Relaxed structures: HfZrSnS6

Biaxial strain was applied to a sheet of HfZrSnS6 in its plane. Positive strain is tensile. Only the atoms relaxed in the strained cells.

A sheet of HfZrSnS6, -1.2% biaxial strain in its plane, relaxed in PBE (VASP):
9
Lattice="6.3051 0 0 -3.1526 5.4604 0 0 0 15.9049" pbc="T T F"
S -1.031 1.838 6.47
S 2.076 3.649 6.47
S -1.046 5.434 6.47
Zr 0 0 7.952
Sn 3.153 1.82 7.952
Hf 0 3.64 7.952
S 1.031 1.838 9.435
S -2.076 3.649 9.435
S 1.046 5.434 9.435

A sheet of HfZrSnS6, +1.2% biaxial strain in its plane, relaxed in PBE (VASP):
9
Lattice="6.4583 0 0 -3.2291 5.593 0 0 0 15.9049" pbc="T T F"
S -1.06 1.883 6.511
S 2.128 3.734 6.511
S -1.068 5.569 6.511
Zr 0 0 7.952
Sn 3.229 1.864 7.952
Hf 0 3.729 7.952
S 1.06 1.883 9.394
S -2.128 3.734 9.394
S 1.068 5.569 9.394

A sheet of HfZrSnS6, +2.4% biaxial strain in its plane, relaxed in PBE (VASP):
9
Lattice="6.5349 0 0 -3.2674 5.6593 0 0 0 15.9049" pbc="T T F"
S -1.074 1.906 6.533
S 2.154 3.776 6.533
S -1.08 5.637 6.533
Zr 0 0 7.952
Sn 3.267 1.886 7.952
Hf 0 3.773 7.952
S 1.074 1.906 9.372
S -2.154 3.776 9.372
S 1.08 5.637 9.372
